Tetragonal Zr5Ga from first principles

This crystal was derived from Zr5Zn (P4/mmm) by replacing Zn by Ga.

How was it computed?
The geometry is from r2SCAN (our DFT code, 500 eV cutoff) under symmetry constraints. Values from the hybrid HSE06 (our DFT code) and PBEsol (our DFT code) follow a separate relaxation.

Computing times, on virtual CPUs of a shared AMD EPYC server
Method | k-points | One run
r2SCAN (our DFT code) | 11×11×3 | 33 s on 1 CPU
r2SCAN (VASP) | 11×11×3 | not given
PBEsol (our DFT code) | 11×11×3 | 23 s on 1 CPU
MS-PBEl (VASP) | 11×11×3 | not given
r2SCAN+SOC (our DFT code) | 11×11×3 | 68 s on 1 CPU
HSE06 (our DFT code) | 9×9×3 | 35 s on 4 CPUs
HISS (our DFT code) | 9×9×3 | 37 s on 4 CPUs
One run is the wall time to compute the 6-atom cell from scratch, at fixed geometry with those k-points, plus any analysis of its bands, orbitals and charges, which differs between methods.

HSE06 tends to make a metal's bands too wide and its moments too large, so a GGA is often nearer to measurement. The density of states is a broadened average over interpolated bands, and can be 20% or more from the value at the Fermi level itself.

What does the calculation predict?
Formation energy (eV/atom): r2SCAN gives −0.163, HSE06 gives −0.147, PBEsol gives −0.171
Volume per atom (Å³): r2SCAN gives 21.93, HSE06 gives 21.99, PBEsol gives 21.00
Bulk modulus (GPa): HSE06 gives 90, PBEsol gives 103
Density of states at E_F (states/eV per atom): r2SCAN gives 1.13, HSE06 gives 1.01, PBEsol gives 1.10
Shear modulus (GPa): PBEsol gives 32
Debye temperature from elasticity (K): PBEsol gives 261

It has no band gap in r2SCAN, and the states at the Fermi level are mainly Zr d. It has none in HSE06 or HISS either.

What is known of its stability?
At 0 K, r2SCAN finds no imaginary vibration at the zone centre, though the machine-learned potential MACE-MPA-0 finds it unstable, with imaginary vibration in a supercell of 24 atoms (down to 25i cm⁻¹).

Where are the atoms?
data_Zr5Ga
_symmetry_space_group_name_H-M 'P4/mmm'
_symmetry_Int_Tables_number 123
_cell_length_a 3.234
_cell_length_b 3.234
_cell_length_c 12.584
_cell_angle_alpha 90
_cell_angle_beta 90
_cell_angle_gamma 90
loop_
_atom_site_label
_atom_site_fract_x
_atom_site_fract_y
_atom_site_fract_z
Ga1 0.5 0.5 0.5
Zr1 0 0 0
Zr2 0 0 0.3547
Zr3 0.5 0.5 0.1775